Relaxed structures: ZrCuGe2

In ZrCuGe2, every Cu atom was replaced by Ni or Ag. Each began in the structure of ZrCuGe2, and the atoms and the lattice relaxed within its symmetry.

ZrCuGe2 (P4/nmm), relaxed in r2SCAN (VASP):
{"group": "P4/nmm", "origin": 2, "cell": {"a": 3.787, "c": 9.196}, "sites": [["Cu", "2a", 0.25, 0.75, 0], ["Ge", "2b", 0.25, 0.75, 0.5], ["Ge", "2c", 0.25, 0.25, 0.171], ["Zr", "2c", 0.25, 0.25, 0.7379]]}

ZrCuGe2 (P4/nmm), relaxed in PBEsol (Quantum ESPRESSO):
{"group": "P4/nmm", "origin": 2, "cell": {"a": 3.768, "c": 9.047}, "sites": [["Cu", "2a", 0.25, 0.75, 0], ["Ge", "2b", 0.25, 0.75, 0.5], ["Ge", "2c", 0.25, 0.25, 0.1744], ["Zr", "2c", 0.25, 0.25, 0.7387]]}

ZrCuGe2 (P4/nmm), relaxed in LDA (VASP):
{"group": "P4/nmm", "origin": 2, "cell": {"a": 3.752, "c": 8.997}, "sites": [["Cu", "2a", 0.25, 0.75, 0], ["Ge", "2b", 0.25, 0.75, 0.5], ["Ge", "2c", 0.25, 0.25, 0.1732], ["Zr", "2c", 0.25, 0.25, 0.7391]]}

ZrNiGe2 (P4/nmm), relaxed in PBEsol (Quantum ESPRESSO):
{"group": "P4/nmm", "origin": 2, "cell": {"a": 3.777, "c": 8.837}, "sites": [["Ge", "2b", 0.25, 0.75, 0.5], ["Ge", "2c", 0.25, 0.25, 0.1626], ["Ni", "2a", 0.25, 0.75, 0], ["Zr", "2c", 0.25, 0.25, 0.7453]]}

ZrNiGe2 (P4/nmm), relaxed in LDA (VASP):
{"group": "P4/nmm", "origin": 2, "cell": {"a": 3.764, "c": 8.771}, "sites": [["Ge", "2b", 0.25, 0.75, 0.5], ["Ge", "2c", 0.25, 0.25, 0.1614], ["Ni", "2a", 0.25, 0.75, 0], ["Zr", "2c", 0.25, 0.25, 0.7462]]}

ZrAgGe2 (P4/nmm), relaxed in LDA (VASP):
{"group": "P4/nmm", "origin": 2, "cell": {"a": 3.827, "c": 9.403}, "sites": [["Ag", "2a", 0.25, 0.75, 0], ["Ge", "2b", 0.25, 0.75, 0.5], ["Ge", "2c", 0.25, 0.25, 0.2034], ["Zr", "2c", 0.25, 0.25, 0.727]]}

ZrAgGe2 (P4/nmm), held on the lattice of ZrCuGe2, relaxed in r2SCAN (VASP):
{"group": "P4/nmm", "origin": 2, "cell": {"a": 3.786, "c": 9.195}, "sites": [["Ag", "2a", 0.25, 0.75, 0], ["Ge", "2b", 0.25, 0.75, 0.5], ["Ge", "2c", 0.25, 0.25, 0.2068], ["Zr", "2c", 0.25, 0.25, 0.727]]}

ZrAgGe2 (P4/nmm), held on the lattice of ZrCuGe2, relaxed in PBEsol (Quantum ESPRESSO):
{"group": "P4/nmm", "origin": 2, "cell": {"a": 3.768, "c": 9.046}, "sites": [["Ag", "2a", 0.25, 0.75, 0], ["Ge", "2b", 0.25, 0.75, 0.5], ["Ge", "2c", 0.25, 0.25, 0.2086], ["Zr", "2c", 0.25, 0.25, 0.7281]]}

ZrAgGe2 (P4/nmm), held on the lattice of ZrCuGe2, relaxed in LDA (VASP):
{"group": "P4/nmm", "origin": 2, "cell": {"a": 3.752, "c": 8.998}, "sites": [["Ag", "2a", 0.25, 0.75, 0], ["Ge", "2b", 0.25, 0.75, 0.5], ["Ge", "2c", 0.25, 0.25, 0.2076], ["Zr", "2c", 0.25, 0.25, 0.7286]]}
